Computed properties of NbMoIr2Co4 (Cmmm)

NbMoIr2Co4 was modelled from TaMoIr2Co4 (Cmmm; itself made from TaCo3 by substitution) by replacing Ta by Nb.

Structure relaxed by PBEsol in the program Quantum ESPRESSO. Also run on that structure: r2SCAN (GPAW) and BEEF-vdW (VASP). Relaxed separately: the machine-learned potential SevenNet-l3i5.

Computing times, on virtual CPUs of a shared AMD EPYC server
Method | k-points | One run
PBEsol (Quantum ESPRESSO) | 8×8×11 | 10 min on 16 CPUs
BEEF-vdW (VASP) | 8×8×11 | not given
r2SCAN (GPAW) | 8×8×11 | not given
SevenNet-l3i5 | n/a | under 1 s on 1 CPU
One run is the wall time to compute the 8-atom cell from scratch, at fixed geometry with those k-points, plus any analysis of its bands, orbitals and charges, which differs between methods.

BEEF-vdW is a GGA with nonlocal correlation for dispersion forces, fitted with surface chemistry in mind. The density of states is a broadened average over interpolated bands, and can be 20% or more from the value at the Fermi level itself. The spins were started parallel, and another order may lie lower.

The crystal is orthorhombic (Cmmm). Its primitive cell in POSCAR format:
NbMoIr2Co4
1.0
0 -3.6972 -3.6387
0 3.6972 -3.6387
3.6939 0 0
Co Mo Nb Ir
4 1 1 2
Direct
0 0.5 0
0.2469 0.2469 0.5
0.5 0 0
0.7531 0.7531 0.5
0 0 0
0.5 0.5 0
0.7538 0.2462 0.5
0.2462 0.7538 0.5

Formation energy (eV/atom): PBEsol gives −0.217, SevenNet-l3i5 gives −0.168
Spin moment per atom (μB): PBEsol gives 0.03, r2SCAN gives 0.29, BEEF-vdW gives 0.15
Volume per atom (Å³): PBEsol gives 12.42, SevenNet-l3i5 gives 13.02
Bulk modulus (GPa): SevenNet-l3i5 gives 248
Density of states at E_F (states/eV per atom): PBEsol gives 0.82, r2SCAN gives 0.46, BEEF-vdW gives 0.74

It has no band gap in PBEsol, and the states at the Fermi level are mainly Co d.

At 0 K, SevenNet-l3i5 finds it unstable, with imaginary vibration at the zone centre (down to 53i cm⁻¹).